LiAlTi2O6 (Pmm2)

This crystal was modelled from LiAlZr2O6 (Pmm2; itself made from PbTiO3 by substitution) by replacing Zr by Ti.

Method
Structure relaxed by PBE in the program Quantum ESPRESSO. Also run on that structure: LAK (VASP). Relaxed separately: the machine-learned potential SevenNet-l3i5.

Computing times, on virtual CPUs of a shared server
Method | k-points | One run
PBE (Quantum ESPRESSO) | 7×3×6 | 3.3 min on 4 CPUs
LAK (VASP) | 7×3×6 | not given
SevenNet-l3i5 | n/a | under 1 s on 1 CPU
One run is the wall time to compute the 10-atom cell from scratch, at fixed geometry with those k-points, plus any analysis of its bands, orbitals and charges, which differs between methods.

The cell's proportions changed by 38% as it relaxed. A machine-learned potential finds that this structure, once disturbed, distorts and gains at least 26 meV per atom.

Structure
Orthorhombic, Pmm2 (No. 25), with a = 3.215 Å, b = 8.325 Å, c = 4.968 Å
Li 1b (0, 1/2, 0.900)
O 1c (1/2, 0, 0.804), 2g (0, 0.180, 0.452), 2h (1/2, 0.339, 0.038), 1d (1/2, 1/2, 0.522)
Al 1a (0, 0, 0.676)
Ti 2h (1/2, 0.295, 0.368)

Li has 6 O at 2.21 to 2.47 Å; Ti has 4 O at 1.68 to 1.92 Å; Al has 4 O at 1.73 to 1.86 Å.

Stability
At 0 K, SevenNet-l3i5 finds it unstable, with imaginary vibration at the zone centre (down to 44i cm⁻¹).

Properties
Property | PBE | SevenNet-l3i5 | LAK
Band gap (eV) | 3.07 | n/a | 3.48
Formation energy (eV/atom) | −2.710 | −2.720 | n/a
Volume per atom (Å³) | 13.30 | 13.34 | n/a

In PBE the gap is indirect; the valence edge is mainly O p; the conduction edge is mainly Ti d.